Relaxed structures: NaC

Films of NaC with (110) faces were cut to different thicknesses. Each has the bulk's composition, and bare surfaces. The in-plane lattice was held at the bulk's, and all atoms relaxed.

The (110) surface of NaC (I41/acd), 4.8 Å film, relaxed in PBEsol (GPAW):
16
Lattice="7.8304 0.0009 0 -2.0931 7.5454 0 0 0 16.6374" pbc="T T F"
Na 3.062 1.056 6.681
Na -0.194 2.717 6.681
C 5.35 1.887 7.052
C -0.055 5.21 7.13
C 0.83 6.109 7.13
Na 5.489 4.375 7.759
Na 3.117 6.944 7.759
C 1.434 1.887 8.325
C 5.35 1.887 8.313
Na 1.574 4.375 8.878
Na -0.798 6.944 8.878
C 3.86 5.21 9.507
C 4.745 6.109 9.507
C 1.434 1.887 9.586
Na 6.978 1.057 9.956
Na 3.721 2.717 9.956

The (110) surface of NaC (I41/acd), 11.9 Å film, relaxed in PBEsol (GPAW):
40
Lattice="7.8304 0.0009 0 -2.0931 7.5454 0 0 0 23.7629" pbc="T T F"
C 5.35 1.887 6.652
Na 2.981 1.074 6.851
Na -0.112 2.7 6.851
C -0.037 5.193 7.193
C 0.812 6.125 7.193
Na 5.467 4.399 7.571
Na 3.139 6.92 7.571
C 5.35 1.887 7.915
C 1.434 1.887 8.753
Na 1.435 4.49 9.174
Na -0.66 6.829 9.174
C 3.914 5.163 9.51
C 4.692 6.157 9.51
Na 6.788 1.177 9.842
Na 3.911 2.597 9.842
C 1.434 1.887 10.016
C 0.388 5.659 11.251
Na 5.733 4.971 11.617
Na 2.873 6.348 11.617
C 4.968 1.385 11.881
C 5.731 2.389 11.881
Na 2.48 0.692 12.145
Na 0.388 3.081 12.145
C 0.388 5.659 12.512
C 4.303 5.66 13.747
Na 6.418 0.691 13.921
Na 4.281 3.083 13.921
C 1.059 1.379 14.253
C 1.809 2.394 14.253
Na 1.795 4.962 14.589
Na -1.019 6.356 14.589
C 4.303 5.66 15.01
C 5.35 1.887 15.848
Na 2.96 1.102 16.191
Na -0.091 2.671 16.191
C 0.052 5.126 16.569
C 0.723 6.193 16.569
Na 5.5 4.387 16.912
Na 3.106 6.933 16.912
C 5.35 1.887 17.111
